Crystal record: InCuBr3 (P21/c)

InCuBr3 was derived from InCrBr3 (P21/c) by replacing Cr by Cu.

PBEsol: plane-wave DFT (VASP), gave the structure
PET-OMat-S: machine-learned potential, relaxed for itself

Computing times, on virtual CPUs of a shared server
Method | k-points | One run
PBEsol (VASP) | 5×1×2 | 8.7 min on 2 CPUs
HSE06 (VASP) | 3×1×1 | 6.8 min on 2 CPUs
PET-OMat-S | n/a | under 1 s on 1 CPU
One run is the wall time to compute the 20-atom cell from scratch, at fixed geometry with those k-points, plus any analysis of its bands, orbitals and charges, which differs between methods.

The formation energy's elemental references include the Br2 molecule.

Formation energy (eV/atom): PBEsol gives −0.583, PET-OMat-S gives −0.594
Volume per atom (Å³): PBEsol gives 24.61, PET-OMat-S gives 29.72
Bulk modulus (GPa): PET-OMat-S gives 9

It has no band gap in PBEsol. Local-orbital LDA in the program CP2K disagrees on the formation energy, giving −0.774 eV/atom.

At 0 K, PET-OMat-S finds no imaginary vibration in a supercell of 80 atoms.

The crystal is monoclinic (P21/c). Its primitive cell in extended XYZ format, in Å:
20
Lattice="4.0205 0 -0.009 0 13.3495 0 -0.6814 0 9.1724" pbc="T T T"
Cu 0.746 12.593 5.899
Cu 2.252 5.918 7.851
Cu 2.593 0.756 3.265
Cu 1.087 7.431 1.313
Br 0.84 9.391 2.672
Br 2.84 2.716 1.905
Br 2.5 3.959 6.491
Br 0.499 10.634 7.258
Br 0.892 5.245 0.118
Br 2.788 11.92 4.459
Br 2.447 8.105 9.045
Br 0.551 1.43 4.704
Br 2.624 6.284 3.059
Br 1.056 12.959 1.519
Br 0.715 7.065 6.105
Br 2.283 0.39 7.645
In 2.801 8.869 4.805
In 0.197 2.194 8.945
In 0.538 4.48 4.358
In 3.142 11.155 0.219

In has 6 Br at 2.94 to 3.12 Å; Cu has 5 Br at 2.40 to 2.59 Å.